Relaxed structures: NaLaZr2O6

Shear strain was applied to NaLaZr2O6 between [010] and [001]. The strain is the decrease of the right angle between them, in hundredths of a radian. Indices refer to the conventional cell of the ordered crystal (Imm2). Only the atoms relaxed in the strained cells.

NaLaZr2O6 (Imm2), +1.8% shear strain between [010] and [001], relaxed in PBE (VASP):
{"group": "Cm", "cell": {"a": 9.903, "b": 5.85, "c": 5.778, "beta": 124.65}, "sites": [["La", "2a", 0.4979, 0, 0.9763], ["Na", "2a", 0.0002, 0, 0.5117], ["O", "2a", 0.0009, 0.5, 0.3887], ["O", "2a", 0.4991, 0.5, 0.0897], ["O", "4b", 0.1952, 0.259, 0.9547], ["O", "4b", 0.3062, 0.2398, 0.5652], ["Zr", "2a", 0.247, 0, 0.2457], ["Zr", "2a", 0.2519, 0.5, 0.7483]]}

NaLaZr2O6 (Imm2), +3.6% shear strain between [010] and [001], relaxed in PBE (VASP):
{"group": "Cm", "cell": {"a": 9.818, "b": 5.85, "c": 5.778, "beta": 123.96}, "sites": [["La", "2a", 0.4958, 0, 0.9743], ["Na", "2a", 0.0004, 0, 0.5117], ["O", "2a", 0.0019, 0.5, 0.3894], ["O", "2a", 0.4982, 0.5, 0.089], ["O", "4b", 0.196, 0.2584, 0.9557], ["O", "4b", 0.3069, 0.2392, 0.5656], ["Zr", "2a", 0.2465, 0, 0.2463], ["Zr", "2a", 0.2514, 0.5, 0.7467]]}

NaLaZr2O6 (Imm2), +5.4% shear strain between [010] and [001], relaxed in PBE (VASP):
{"group": "Cm", "cell": {"a": 9.733, "b": 5.85, "c": 5.779, "beta": 123.27}, "sites": [["La", "2a", 0.4937, 0, 0.9725], ["Na", "2a", 0.0005, 0, 0.5116], ["O", "2a", 0.0028, 0.5, 0.39], ["O", "2a", 0.4973, 0.5, 0.0881], ["O", "4b", 0.1968, 0.2579, 0.9568], ["O", "4b", 0.3076, 0.2387, 0.5661], ["Zr", "2a", 0.246, 0, 0.247], ["Zr", "2a", 0.2509, 0.5, 0.7452]]}
